Crystal record: TiRhCoPb (F-43m)

This crystal was derived from TiRhCoIn (F-43m) by replacing In by Cd, then replacing Cd by Pb.

Structure relaxed by r2SCAN in our DFT code. Relaxed separately: the hybrid HISS (our DFT code) and PBEsol (our DFT code).

Computing times, on virtual CPUs of a shared AMD EPYC server
Method | k-points | One run
r2SCAN (our DFT code) | 10×10×10 | 50 s on 1 CPU
r2SCAN (VASP) | 10×10×10 | not given
PBEsol (our DFT code) | 10×10×10 | 31 s on 1 CPU
revTPSS (VASP) | 10×10×10 | not given
HISS (our DFT code) | 8×8×8 | 62 s on 6 CPUs
HSE06 (our DFT code) | 8×8×8 | 48 s on 6 CPUs
PBEsol+DMFT (w2dynamics) | 14×14×14 | not given
One run is the wall time to compute the 4-atom cell from scratch, at fixed geometry with those k-points, plus any analysis of its bands, orbitals and charges, which differs between methods. DMFT's k-points and times are for primitive cells, which can have fewer atoms, and one run covers its bands and all the iterations of its loop.

r2SCAN tends to overstate a metal's moments. HISS tends to make a metal's bands too wide and its moments too large, so a GGA is often nearer to measurement. HISS is a doubly range-separated hybrid on PBE, with exact exchange only at middle range. The density of states is a broadened average over interpolated bands, and can be 20% or more from the value at the Fermi level itself. Bulk TiRhCoPb was computed with parallel spins. At its relaxed geometry under PBEsol, the lower of two antiparallel starts ends about 30 meV per magnetic atom lower, so the moment, gap and stability given are not the ground state's. That test may not hold for r2SCAN, which finds much larger moments.

The crystal is cubic (F-43m). Its primitive cell in fractional coordinates:
a, b, c = 4.465, 4.465, 4.465 Å; α, β, γ = 60°, 60°, 60°
Ti 0 0 0
Co 0.75 0.75 0.75
Rh 0.25 0.25 0.25
Pb 0.5 0.5 0.5

At 0 K, PBEsol finds no imaginary vibration at the zone centre, though the machine-learned potential SevenNet-0 finds it unstable, with imaginary vibration in a supercell of 32 atoms (down to 39i cm⁻¹).

Formation energy (eV/atom): r2SCAN gives −0.271, PBEsol gives −0.183
Spin moment per atom (μB): r2SCAN gives 0.50, HISS gives 0.50, PBEsol gives 0.44
Volume per atom (Å³): r2SCAN gives 15.73, HISS gives 15.61, PBEsol gives 15.30
Bulk modulus (GPa): r2SCAN gives 163, HISS gives 170, PBEsol gives 171
Density of states at E_F (states/eV per atom): r2SCAN gives 0.20, HISS gives 0.08, PBEsol gives 0.80

It has no band gap in r2SCAN. It has none in HISS either. The hybrid HSE06 in our DFT code disagrees on the formation energy, giving −0.503 eV/atom. All-electron LDA in the program FLEUR disagrees on the density of states at E_F, giving 1.06 states/eV per atom. Dynamical mean-field theory (PBEsol+DMFT in w2dynamics; U = 7.3 eV and J = 0.88 eV on Co d; U = 4.5 eV and J = 0.67 eV on Rh d; U = 3.7 eV and J = 0.57 eV on Ti d) describes the paramagnet at 600 K. Such results depend on U and J. The paramagnet is a bad metal, in which d electrons of Co scatter too strongly to form quasiparticles, so it has no mass enhancement. It has unscreened d moments of up to 1.2 μB.